Pt2Pd2Fe5 (C2/m)

This crystal was modelled from Pt2Pd2Ni5 (C2/m) by replacing Ni by Fe.

VASP relaxed the cell in PBEsol, with PBE PAW potentials (Fe, Pd, Pt), a 450 eV cutoff, Gaussian smearing of 0.1 eV. That geometry also served for r2SCAN (Quantum ESPRESSO). A copy was also relaxed with the machine-learned potential MACE-MPA-0.

Computing times, on virtual CPUs of a shared Intel Xeon server
Method | k-points | One run
PBEsol (VASP) | 9×9×6 | not given
r2SCAN (Quantum ESPRESSO) | 9×9×6 | 53 min on 16 CPUs
MACE-MPA-0 | n/a | under 1 s on 1 CPU
PBEsol+DMFT (w2dynamics) | 10×10×6 | not given
One run is the wall time to compute the 9-atom cell from scratch, at fixed geometry with those k-points, plus any analysis of its bands, orbitals and charges, which differs between methods. DMFT's k-points and times are for primitive cells, which can have fewer atoms, and one run covers its bands and all the iterations of its loop.

The density of states is a broadened average over interpolated bands, and can be 20% or more from the value at the Fermi level itself. The spins were started parallel, and another order may lie lower.

The crystal is monoclinic (C2/m). Its primitive cell in POSCAR format:
Pt2Pd2Fe5
1.0
5.5646 -1.8703 -0.0041
5.5646 1.8703 -0.0041
-1.8806 0 5.6629
Fe Pd Pt
5 2 2
Direct
0 0 0
0.2209 0.2209 0.3304
0.7791 0.7791 0.6696
0.3318 0.3318 0.0011
0.6682 0.6682 0.9989
0.1182 0.1182 0.6754
0.8818 0.8818 0.3246
0.4393 0.4393 0.678
0.5607 0.5607 0.322

Property | PBEsol | MACE-MPA-0 | r2SCAN
Formation energy (eV/atom) | −0.059 | −0.096 | n/a
Spin moment per atom (μB) | 1.69 | n/a | 1.88
Volume per atom (Å³) | 13.09 | 13.86 | n/a
Bulk modulus (GPa) | n/a | 172 | n/a
Density of states at E_F (states/eV per atom) | 0.89 | n/a | 0.70

It has no band gap in PBEsol, and the states at the Fermi level are mainly Fe d. Dynamical mean-field theory (PBEsol+DMFT in w2dynamics; U = 6.6 eV and J = 0.82 eV on Fe d; U = 5.1 eV and J = 0.7 eV on Pd d) describes the paramagnet at 600 K. Such results depend on U and J. The paramagnet is a bad metal, in which d electrons of Fe scatter too strongly to form quasiparticles, so it has no mass enhancement. It has unscreened d moments of up to 2.5 μB.

At 0 K, MACE-MPA-0 finds no imaginary vibration in a supercell of 72 atoms.